Monoclinic W2TiRuO8 from first principles

This crystal was modelled from Nb2TiRuO8 (P2/m; itself made from RuO2 by substitution) by replacing Nb by W.

Method
We optimised the atoms and lattice with plane-wave PBE in VASP, keeping the symmetry. For comparison we relaxed it with the machine-learned potential SevenNet-l3i5.

Computing times, on virtual CPUs of a shared server
Method | k-points | One run
PBE (VASP) | 7×11×4 | 79 s on 12 CPUs
TPSS (VASP) | 7×11×4 | 7.7 min on 6 CPUs
SevenNet-l3i5 | n/a | 1.2 s on 1 CPU
One run is the wall time to compute the 12-atom cell from scratch, at fixed geometry with those k-points, plus any analysis of its bands, orbitals and charges, which differs between methods.

The density of states is a broadened average over interpolated bands, and can be 20% or more from the value at the Fermi level itself.

Properties
Method | Formation energy (eV/atom) | Volume per atom (Å³) | Bulk modulus (GPa) | Density of states within 0.4 eV of E_F (states/eV per atom)
PBE | −1.987 | 11.13 | n/a | 0.45
SevenNet-l3i5 | n/a | 11.41 | 211 | n/a

It has no band gap in PBE, and the states at the Fermi level are mainly W d, Ru d and Ti d.

Stability
At 0 K, SevenNet-l3i5 finds it unstable, with imaginary vibration at the zone centre (down to 503i cm⁻¹).

Structure
data_W2TiRuO8
_symmetry_space_group_name_H-M 'P2/m'
_symmetry_Int_Tables_number 10
_cell_length_a 4.826
_cell_length_b 2.871
_cell_length_c 9.638
_cell_angle_alpha 90
_cell_angle_beta 91.35
_cell_angle_gamma 90
loop_
_atom_site_label
_atom_site_fract_x
_atom_site_fract_y
_atom_site_fract_z
O1 0.2195 0.5 0.6088
O2 0.1917 0.5 0.1028
O3 0.2844 0 0.3483
O4 0.6929 0 0.1391
Ti1 0 0 0
W1 0.5003 0.5 0.2524
Ru1 0 0 0.5